Relaxed structures: Pb5Se4Te

In Pb5Se4Te, every Pb atom was replaced by Zn or Cd. Each began in the structure of Pb5Se4Te, and the atoms and the lattice relaxed within its symmetry.

Pb5Se4Te (C2/m), relaxed in r2SCAN (our DFT code):
{"group": "C2/m", "cell": {"a": 14.647, "b": 4.418, "c": 10.829, "beta": 119.49}, "sites": [["Pb", "2a", 0, 0, 0], ["Pb", "4i", 0.1055, 0.5, 0.3924], ["Pb", "4i", 0.2038, 0, 0.8088], ["Se", "4i", 0.0954, 0.5, 0.896], ["Se", "4i", 0.2029, 0, 0.2946], ["Te", "2c", 0, 0, 0.5]]}

Zn5Se4Te (C2/m), unstable to distortion according to a learned potential, relaxed in PBEsol (Quantum ESPRESSO):
{"group": "C2/m", "cell": {"a": 12.681, "b": 3.746, "c": 9.343, "beta": 119.77}, "sites": [["Se", "4i", 0.1035, 0.5, 0.9108], ["Se", "4i", 0.1956, 0, 0.2935], ["Te", "2c", 0, 0, 0.5], ["Zn", "2a", 0, 0, 0], ["Zn", "4i", 0.1169, 0.5, 0.3966], ["Zn", "4i", 0.2009, 0, 0.8174]]}

Zn5Se4Te (C2/m), unstable to distortion according to a learned potential, relaxed in LDA (CP2K):
{"group": "C2/m", "cell": {"a": 12.583, "b": 3.729, "c": 9.277, "beta": 119.7}, "sites": [["Se", "4i", 0.1033, 0.5, 0.9105], ["Se", "4i", 0.1959, 0, 0.2938], ["Te", "2c", 0, 0, 0.5], ["Zn", "2a", 0, 0, 0], ["Zn", "4i", 0.1163, 0.5, 0.3962], ["Zn", "4i", 0.2013, 0, 0.8168]]}

Cd5Se4Te (C2/m), relaxed in r2SCAN (our DFT code):
{"group": "C2/m", "cell": {"a": 13.57, "b": 4.066, "c": 10.027, "beta": 119.6}, "sites": [["Cd", "2a", 0, 0, 0], ["Cd", "4i", 0.1092, 0.5, 0.3932], ["Cd", "4i", 0.2027, 0, 0.8122], ["Se", "4i", 0.1019, 0.5, 0.907], ["Se", "4i", 0.1976, 0, 0.2955], ["Te", "2c", 0, 0, 0.5]]}

Cd5Se4Te (C2/m), relaxed in PBEsol (Quantum ESPRESSO):
{"group": "C2/m", "cell": {"a": 13.469, "b": 4.01, "c": 9.947, "beta": 119.61}, "sites": [["Cd", "2a", 0, 0, 0], ["Cd", "4i", 0.1098, 0.5, 0.3932], ["Cd", "4i", 0.2029, 0, 0.8127], ["Se", "4i", 0.101, 0.5, 0.9058], ["Se", "4i", 0.1986, 0, 0.2952], ["Te", "2c", 0, 0, 0.5]]}

Cd5Se4Te (C2/m), relaxed in LDA (CP2K):
{"group": "C2/m", "cell": {"a": 13.366, "b": 3.987, "c": 9.872, "beta": 119.61}, "sites": [["Cd", "2a", 0, 0, 0], ["Cd", "4i", 0.1097, 0.5, 0.3933], ["Cd", "4i", 0.2028, 0, 0.8125], ["Se", "4i", 0.1009, 0.5, 0.9055], ["Se", "4i", 0.1987, 0, 0.295], ["Te", "2c", 0, 0, 0.5]]}
